Relaxed structures: CsYMnCl6

The Mn and Y atoms of CsYMnCl6 were arranged in different patterns on the sites that they share. All patterns used one cell of 18 atoms with 4 of these sites, and the atoms and the lattice relaxed.

CsYMnCl6 (P312), spin-polarized, relaxed in HSE06 (VASP):
{"group": "P312", "cell": {"a": 6.812, "c": 7.759}, "sites": [["Cl", "6l", 0.3832, 0.0091, 0.3083], ["Cs", "1a", 0, 0, 0], ["Mn", "1f", "2/3", "1/3", 0.5], ["Y", "1d", "1/3", "2/3", 0.5]]}

CsYMnCl6 (P312), spin-polarized, relaxed in PBEsol (Quantum ESPRESSO):
{"group": "P312", "cell": {"a": 6.686, "c": 7.656}, "sites": [["Cl", "6l", 0.3207, 0.0359, 0.3073], ["Cs", "1c", "1/3", "2/3", 0], ["Mn", "1b", 0, 0, 0.5], ["Y", "1f", "2/3", "1/3", 0.5]]}

CsYMnCl6 (P312), spin-polarized, relaxed in r2SCAN (VASP):
{"group": "P312", "cell": {"a": 6.752, "c": 7.784}, "sites": [["Cl", "6l", 0.3223, 0.035, 0.3091], ["Cs", "1c", "1/3", "2/3", 0], ["Mn", "1b", 0, 0, 0.5], ["Y", "1f", "2/3", "1/3", 0.5]]}

CsYMnCl6 (P-31c), spin-polarized, relaxed in PBEsol (Quantum ESPRESSO):
{"group": "P-31c", "cell": {"a": 6.687, "c": 15.303}, "sites": [["Cl", "12i", 0.0127, 0.382, 0.6536], ["Cs", "2b", 0, 0, 0], ["Mn", "2d", "1/3", "2/3", 0.75], ["Y", "2c", "1/3", "2/3", 0.25]]}

CsYMnCl6 (P-31c), spin-polarized, relaxed in r2SCAN (VASP):
{"group": "P-31c", "cell": {"a": 6.752, "c": 15.564}, "sites": [["Cl", "12i", 0.011, 0.3794, 0.6545], ["Cs", "2b", 0, 0, 0], ["Mn", "2d", "1/3", "2/3", 0.75], ["Y", "2c", "1/3", "2/3", 0.25]]}

CsYMnCl6 (P-31m), spin-polarized, unstable to distortion according to a learned potential, relaxed in PBEsol (Quantum ESPRESSO):
{"group": "P-31m", "cell": {"a": 6.819, "c": 13.789}, "sites": [["Cl", "6k", 0, 0.3663, 0.3931], ["Cl", "6k", 0, 0.4928, 0.8848], ["Cs", "2e", 0, 0, 0.171], ["Mn", "2c", "1/3", "2/3", 0], ["Y", "2d", "1/3", "2/3", 0.5]]}

CsYMnCl6 (P-31m), spin-polarized, unstable to distortion according to a learned potential, relaxed in r2SCAN (VASP):
{"group": "P-31m", "cell": {"a": 6.913, "c": 13.564}, "sites": [["Cl", "6k", 0, 0.3639, 0.3922], ["Cl", "6k", 0, 0.4887, 0.8814], ["Cs", "2e", 0, 0, 0.1775], ["Mn", "2c", "1/3", "2/3", 0], ["Y", "2d", "1/3", "2/3", 0.5]]}
